Relaxed structures: W2MoReSe8

Hydrostatic pressure was applied to W2MoReSe8. The atoms and the lattice relaxed at each pressure.

W2MoReSe8 (P3m1), at 2 GPa, spin-polarized, relaxed in PBE+D3(BJ) (GPAW):
{"group": "P3m1", "cell": {"a": 3.247, "c": 24.897}, "sites": [["Mo", "1a", 0, 0, 0.3738], ["Re", "1c", "2/3", "1/3", 0.1255], ["Se", "1a", 0, 0, 0.0582], ["Se", "1a", 0, 0, 0.1932], ["Se", "1a", 0, 0, 0.5566], ["Se", "1a", 0, 0, 0.6925], ["Se", "1c", "2/3", "1/3", 0.3062], ["Se", "1c", "2/3", "1/3", 0.4412], ["Se", "1c", "2/3", "1/3", 0.8081], ["Se", "1c", "2/3", "1/3", 0.9441], ["W", "1a", 0, 0, 0.876], ["W", "1c", "2/3", "1/3", 0.6246]]}

W2MoReSe8 (P3m1), at 4 GPa, spin-polarized, relaxed in PBE+D3(BJ) (GPAW):
{"group": "P3m1", "cell": {"a": 3.224, "c": 24.583}, "sites": [["Mo", "1a", 0, 0, 0.374], ["Re", "1c", "2/3", "1/3", 0.1255], ["Se", "1a", 0, 0, 0.057], ["Se", "1a", 0, 0, 0.1945], ["Se", "1a", 0, 0, 0.5555], ["Se", "1a", 0, 0, 0.6935], ["Se", "1c", "2/3", "1/3", 0.3055], ["Se", "1c", "2/3", "1/3", 0.4424], ["Se", "1c", "2/3", "1/3", 0.8068], ["Se", "1c", "2/3", "1/3", 0.9449], ["W", "1a", 0, 0, 0.8758], ["W", "1c", "2/3", "1/3", 0.6245]]}

W2MoReSe8 (P3m1), at 6 GPa, spin-polarized, relaxed in PBE+D3(BJ) (GPAW):
{"group": "P3m1", "cell": {"a": 3.205, "c": 24.34}, "sites": [["Mo", "1a", 0, 0, 0.3741], ["Re", "1c", "2/3", "1/3", 0.1255], ["Se", "1a", 0, 0, 0.056], ["Se", "1a", 0, 0, 0.1954], ["Se", "1a", 0, 0, 0.5547], ["Se", "1a", 0, 0, 0.6943], ["Se", "1c", "2/3", "1/3", 0.3048], ["Se", "1c", "2/3", "1/3", 0.4433], ["Se", "1c", "2/3", "1/3", 0.8059], ["Se", "1c", "2/3", "1/3", 0.9456], ["W", "1a", 0, 0, 0.8757], ["W", "1c", "2/3", "1/3", 0.6245]]}

W2MoReSe8 (P3m1), at 8 GPa, spin-polarized, relaxed in PBE+D3(BJ) (GPAW):
{"group": "P3m1", "cell": {"a": 3.186, "c": 24.143}, "sites": [["Mo", "1a", 0, 0, 0.3742], ["Re", "1c", "2/3", "1/3", 0.1255], ["Se", "1a", 0, 0, 0.0553], ["Se", "1a", 0, 0, 0.1961], ["Se", "1a", 0, 0, 0.554], ["Se", "1a", 0, 0, 0.695], ["Se", "1c", "2/3", "1/3", 0.3043], ["Se", "1c", "2/3", "1/3", 0.4441], ["Se", "1c", "2/3", "1/3", 0.8052], ["Se", "1c", "2/3", "1/3", 0.9462], ["W", "1a", 0, 0, 0.8757], ["W", "1c", "2/3", "1/3", 0.6245]]}
